Relaxed structures: BaMnO3

Biaxial strain was applied to BaMnO3 in the (0001) plane. Positive strain is tensile. The atoms and the rest of the lattice relaxed, so that the only stress is the imposed one.

BaMnO3 (R3m), +1.5% biaxial strain in the (0001) plane, spin-polarized, relaxed in r2SCAN (VASP):
{"group": "R3m", "cell": {"a": 5.751, "c": 20.777}, "sites": [["Ba", "3a", 0, 0, 0.0005], ["Ba", "3a", 0, 0, 0.2179], ["Ba", "3a", 0, 0, 0.7814], ["Mn", "3a", 0, 0, 0.3799], ["Mn", "3a", 0, 0, 0.5003], ["Mn", "3a", 0, 0, 0.619], ["O", "9b", 0.0415, 0.5208, 0.2255], ["O", "9b", 0.1667, 0.3334, 0.3334], ["O", "9b", 0.188, 0.376, 0.1081]]}

BaMnO3 (R3m), +1.5% biaxial strain in the (0001) plane, spin-polarized, relaxed in PBEsol (VASP):
{"group": "R3m", "cell": {"a": 5.691, "c": 20.532}, "sites": [["Ba", "3a", 0, 0, 0.2182], ["Ba", "3a", 0, 0, 0.783], ["Ba", "3a", 0, 0, 0.9992], ["Mn", "3a", 0, 0, 0.3812], ["Mn", "3a", 0, 0, 0.4992], ["Mn", "3a", 0, 0, 0.6208], ["O", "9b", 0.0005, 0.5002, 0.9999], ["O", "9b", 0.0398, 0.5199, 0.2251], ["O", "9b", 0.1853, 0.3705, 0.1077]]}

BaMnO3 (R3m), +3% biaxial strain in the (0001) plane, spin-polarized, relaxed in r2SCAN (VASP):
{"group": "R3m", "cell": {"a": 5.836, "c": 20.672}, "sites": [["Ba", "3a", 0, 0, 0.0005], ["Ba", "3a", 0, 0, 0.218], ["Ba", "3a", 0, 0, 0.7814], ["Mn", "3a", 0, 0, 0.3795], ["Mn", "3a", 0, 0, 0.5003], ["Mn", "3a", 0, 0, 0.6193], ["O", "9b", 0.0001, 0.5, 0], ["O", "9b", 0.0447, 0.5224, 0.2257], ["O", "9b", 0.1896, 0.3793, 0.108]]}

BaMnO3 (R3m), +3% biaxial strain in the (0001) plane, spin-polarized, relaxed in PBEsol (VASP):
{"group": "R3m", "cell": {"a": 5.775, "c": 20.411}, "sites": [["Ba", "3a", 0, 0, 0.2182], ["Ba", "3a", 0, 0, 0.7831], ["Ba", "3a", 0, 0, 0.9993], ["Mn", "3a", 0, 0, 0.3809], ["Mn", "3a", 0, 0, 0.4991], ["Mn", "3a", 0, 0, 0.6211], ["O", "9b", 0.0003, 0.5002, 0.9999], ["O", "9b", 0.043, 0.5215, 0.2252], ["O", "9b", 0.1868, 0.3736, 0.1076]]}

BaMnO3 (R3m), +4.5% biaxial strain in the (0001) plane, spin-polarized, relaxed in r2SCAN (VASP):
{"group": "R3m", "cell": {"a": 5.921, "c": 20.583}, "sites": [["Ba", "3a", 0, 0, 0.2189], ["Ba", "3a", 0, 0, 0.7818], ["Ba", "3a", 0, 0, 0.9995], ["Mn", "3a", 0, 0, 0.3805], ["Mn", "3a", 0, 0, 0.4997], ["Mn", "3a", 0, 0, 0.6207], ["O", "9b", 0.0492, 0.5246, 0.2255], ["O", "9b", 0.1668, 0.3335, 0.3333], ["O", "9b", 0.1906, 0.3813, 0.1075]]}

BaMnO3 (R3m), +4.5% biaxial strain in the (0001) plane, spin-polarized, relaxed in PBEsol (VASP):
{"group": "R3m", "cell": {"a": 5.859, "c": 20.301}, "sites": [["Ba", "3a", 0, 0, 0.0007], ["Ba", "3a", 0, 0, 0.2169], ["Ba", "3a", 0, 0, 0.7817], ["Mn", "3a", 0, 0, 0.3786], ["Mn", "3a", 0, 0, 0.5009], ["Mn", "3a", 0, 0, 0.6193], ["O", "9b", 0.0433, 0.5217, 0.2259], ["O", "9b", 0.1667, 0.3335, 0.3334], ["O", "9b", 0.1898, 0.3796, 0.108]]}

BaMnO3 (R3m), +4.5% biaxial strain in the (0001) plane, other dimensions held, spin-polarized, relaxed in r2SCAN (VASP):
{"group": "R3m", "cell": {"a": 5.921, "c": 20.893}, "sites": [["Ba", "3a", 0, 0, 0.2204], ["Ba", "3a", 0, 0, 0.7803], ["Ba", "3a", 0, 0, 0.9995], ["Mn", "3a", 0, 0, 0.3811], ["Mn", "3a", 0, 0, 0.4997], ["Mn", "3a", 0, 0, 0.62], ["O", "9b", 0.0502, 0.5251, 0.2254], ["O", "9b", 0.1668, 0.3337, 0.3333], ["O", "9b", 0.1913, 0.3826, 0.1076]]}

BaMnO3 (R3m), +4.5% biaxial strain in the (0001) plane, other dimensions held, spin-polarized, relaxed in PBEsol (VASP):
{"group": "R3m", "cell": {"a": 5.859, "c": 20.664}, "sites": [["Ba", "3a", 0, 0, 0.0008], ["Ba", "3a", 0, 0, 0.2188], ["Ba", "3a", 0, 0, 0.7799], ["Mn", "3a", 0, 0, 0.3793], ["Mn", "3a", 0, 0, 0.5007], ["Mn", "3a", 0, 0, 0.6187], ["O", "9b", 0.0001, 0.5, 0.0001], ["O", "9b", 0.0454, 0.5227, 0.2259], ["O", "9b", 0.1904, 0.3808, 0.108]]}
